Trigonal BaCu2Si from first principles

The starting structure is a calculated one from the Alexandria database (agm003177169).

Method
Our DFT code relaxed the cell in r2SCAN, with our DFT code's soft PAW datasets, plane waves to 500 eV, Gaussian smearing of 0.1 eV. A copy was also relaxed with the hybrid HSE06 (our DFT code), PBEsol (our DFT code) and the machine-learned potential MACE-MPA-0.

Computing times, on virtual CPUs of a shared Intel Xeon server
Method | k-points | One run
r2SCAN (our DFT code) | 11×11×11 | 4.4 min on 1 CPU
r2SCAN (GPAW) | 11×11×11 | not given
PBEsol (our DFT code) | 11×11×11 | 3.2 min on 1 CPU
r2SCAN+rVV10 (our DFT code) | 11×11×11 | 2.4 min on 1 CPU
HSE06 (our DFT code) | 9×9×9 | 2.6 min on 6 CPUs
HISS (our DFT code) | 9×9×9 | 2.4 min on 6 CPUs
MACE-MPA-0 | n/a | under 1 s on 1 CPU
One run is the wall time to compute the 4-atom cell from scratch, at fixed geometry with those k-points, plus any analysis of its bands, orbitals and charges, which differs between methods.

A machine-learned potential finds that this structure, once disturbed, distorts and gains at least 36 meV per atom. The Fermi velocity is from interpolated bands, which at times puts it 10 to 20% too low. HSE06 tends to make a metal's bands too wide and its moments too large, so a GGA is often nearer to measurement. The density of states is a broadened average over interpolated bands, and can be 20% or more from the value at the Fermi level itself.

Structure
The crystal is trigonal (R3m). Its primitive cell in POSCAR format:
BaCu2Si
1.0
4.1499 0 0
-2.075 -3.5939 0
0 2.3959 -5.8008
Si Cu Ba
1 2 1
Direct
0.8088 0.6177 0.4265
0.1821 0.3642 0.5463
0.4972 0.9944 0.4916
0 0.0001 0.0001

Properties
Property | Method and value
Formation energy (eV/atom) | r2SCAN gives −0.256, HSE06 gives −0.231, PBEsol gives −0.251, MACE-MPA-0 gives −0.223
Volume per atom (Å³) | r2SCAN gives 21.63, HSE06 gives 22.13, PBEsol gives 20.95, MACE-MPA-0 gives 22.67
Bulk modulus (GPa) | MACE-MPA-0 gives 47
Density of states at E_F (states/eV per atom) | r2SCAN gives 0.49, HSE06 gives 0.42, PBEsol gives 0.49
Mean Fermi velocity (10⁵ m/s) | r2SCAN gives 4.7, HSE06 gives 5.0, PBEsol gives 4.7

It has no band gap in r2SCAN. It has none in HSE06 or HISS either.

Stability
At 0 K, MACE-MPA-0 finds no imaginary vibration in a supercell of 32 atoms.